Relaxed structures: In5P3As2

Films of In5P3As2 with (11-20) faces were cut to different thicknesses. Each has the bulk's composition, and bare surfaces. Indices refer to the conventional cell of the ordered crystal (R3m). On the cubic axes of the simpler crystal in which P and As aren't told apart, (11-20) is of the type {110}. The in-plane lattice was held at the bulk's, and all atoms relaxed.

The (11-20) surface of In5P3As2 (R3m), 4.2 Å film, relaxed in PBEsol (VASP):
20
Lattice="17.3877 0 0 -1.0224 7.231 0 0 0 15.1083" pbc="T T F"
As 4.246 1.694 6.142
As 0.138 5.931 6.135
P 11.411 0.202 6.32
P 14.467 3.026 6.312
P 7.328 4.605 6.316
In 6.52 2.399 7.229
In 2.409 6.674 7.214
In 13.646 0.85 7.275
In 16.698 3.714 7.26
In 9.566 5.251 7.265
In 17.209 0.099 7.848
In 10.077 1.636 7.843
In 13.134 4.466 7.833
In 2.92 3.058 7.894
In 6.009 6.015 7.88
P 7.839 0.99 8.792
P 10.9 3.817 8.788
P 13.956 6.642 8.796
As 0.649 2.316 8.973
As 3.735 5.309 8.967

The (11-20) surface of In5P3As2 (R3m), 6.3 Å film, relaxed in PBEsol (VASP):
30
Lattice="17.3877 0 0 -1.0224 7.231 0 0 0 17.2166" pbc="T T F"
As 4.118 1.867 6.177
As -0.087 6.179 6.181
P 11.241 0.369 6.317
P 14.247 3.236 6.317
P 7.208 4.726 6.313
In 16.652 3.743 6.845
In 2.403 6.662 6.821
In 13.633 0.866 6.903
In 6.588 2.35 6.881
In 9.598 5.231 6.897
P 7.857 0.952 8.608
In 10.411 1.282 8.608
As 0.647 2.353 8.608
In 3.298 2.663 8.608
P 10.879 3.826 8.608
In 13.432 4.15 8.608
As 3.758 5.279 8.608
In 6.397 5.631 8.608
P 13.908 6.693 8.608
In -0.913 6.985 8.608
In 13.633 0.866 10.314
In 6.588 2.35 10.336
In 9.598 5.231 10.319
In 16.652 3.743 10.372
In 2.403 6.662 10.396
P 11.241 0.369 10.899
P 14.247 3.236 10.9
P 7.208 4.726 10.903
As 4.118 1.867 11.039
As -0.087 6.179 11.036

The (11-20) surface of In5P3As2 (R3m), 8.4 Å film, relaxed in PBEsol (VASP):
40
Lattice="17.3877 0 0 -1.0224 7.231 0 0 0 19.3249" pbc="T T F"
As 4.134 1.86 6.112
As -0.073 6.161 6.108
P 11.248 0.355 6.323
P 14.236 3.225 6.315
P 7.225 4.72 6.319
In 2.355 6.722 6.926
In 6.531 2.397 7.02
In 16.603 3.796 6.956
In 13.59 0.903 7.053
In 9.567 5.269 7.057
In 3.186 2.778 8.406
In -0.988 7.08 8.417
In 10.335 1.358 8.487
In 13.373 4.22 8.501
In 6.313 5.72 8.481
P 7.807 1.006 8.689
As 0.582 2.411 8.679
P 10.845 3.866 8.706
As 3.703 5.347 8.679
P 13.876 6.732 8.684
P 11.356 0.25 10.619
As 4.214 1.731 10.646
P 14.387 3.117 10.641
P 7.296 4.622 10.635
As 0.071 6.026 10.646
In 13.885 0.604 10.824
In 6.824 2.105 10.844
In 9.824 4.974 10.838
In -0.477 3.465 10.908
In 2.675 6.393 10.919
In 10.078 1.653 12.268
In 13.079 4.519 12.272
In 6.02 6.012 12.305
In 17.114 0.18 12.368
In 2.866 3.107 12.399
P 7.737 1.104 13.006
P 10.736 3.971 13.002
P 13.725 6.841 13.01
As 0.438 2.546 13.217
As 3.622 5.475 13.213
